Relaxed structures: Fe7Ni

A uniaxial stress strained Fe7Ni along [110]. Positive strain is tensile. The atoms and the rest of the lattice relaxed, so that the only stress is the imposed one.

Fe7Ni (Im-3m), spin-polarized, relaxed in PBE (VASP):
{"group": "Im-3m", "cell": {"a": 5.697}, "sites": [["Fe", "6b", 0, 0, 0.5], ["Fe", "8c", 0.25, 0.25, 0.25], ["Ni", "2a", 0, 0, 0]]}

Fe7Ni (Im-3m), -3% uniaxial strain along [110], spin-polarized, relaxed in PBE (VASP):
{"group": "Fmmm", "cell": {"a": 5.814, "b": 7.815, "c": 8.049}, "sites": [["Fe", "4b", 0, 0, 0.5], ["Fe", "8c", 0, 0.25, 0.25], ["Fe", "8d", 0.25, 0, 0.25], ["Fe", "8e", 0.25, 0.25, 0], ["Ni", "4a", 0, 0, 0]]}

Fe7Ni (Im-3m), -1.5% uniaxial strain along [110], spin-polarized, relaxed in PBE (VASP):
{"group": "Fmmm", "cell": {"a": 5.751, "b": 7.936, "c": 8.052}, "sites": [["Fe", "4b", 0, 0, 0.5], ["Fe", "8c", 0, 0.25, 0.25], ["Fe", "8d", 0.25, 0, 0.25], ["Fe", "8e", 0.25, 0.25, 0], ["Ni", "4a", 0, 0, 0]]}

Fe7Ni (Im-3m), +1.5% uniaxial strain along [110], spin-polarized, relaxed in PBE (VASP):
{"group": "Fmmm", "cell": {"a": 5.653, "b": 8.057, "c": 8.177}, "sites": [["Fe", "4b", 0, 0, 0.5], ["Fe", "8c", 0, 0.25, 0.25], ["Fe", "8d", 0.25, 0, 0.25], ["Fe", "8e", 0.25, 0.25, 0], ["Ni", "4a", 0, 0, 0]]}

Fe7Ni (Im-3m), +3% uniaxial strain along [110], spin-polarized, relaxed in PBE (VASP):
{"group": "Fmmm", "cell": {"a": 5.617, "b": 8.055, "c": 8.298}, "sites": [["Fe", "4b", 0, 0, 0.5], ["Fe", "8c", 0, 0.25, 0.25], ["Fe", "8d", 0.25, 0, 0.25], ["Fe", "8e", 0.25, 0.25, 0], ["Ni", "4a", 0, 0, 0]]}

Fe7Ni (Im-3m), +3% uniaxial strain along [110], other dimensions held, spin-polarized, relaxed in PBE (VASP):
{"group": "Fmmm", "cell": {"a": 5.697, "b": 8.056, "c": 8.298}, "sites": [["Fe", "4b", 0, 0, 0.5], ["Fe", "8c", 0, 0.25, 0.25], ["Fe", "8d", 0.25, 0, 0.25], ["Fe", "8e", 0.25, 0.25, 0], ["Ni", "4a", 0, 0, 0]]}
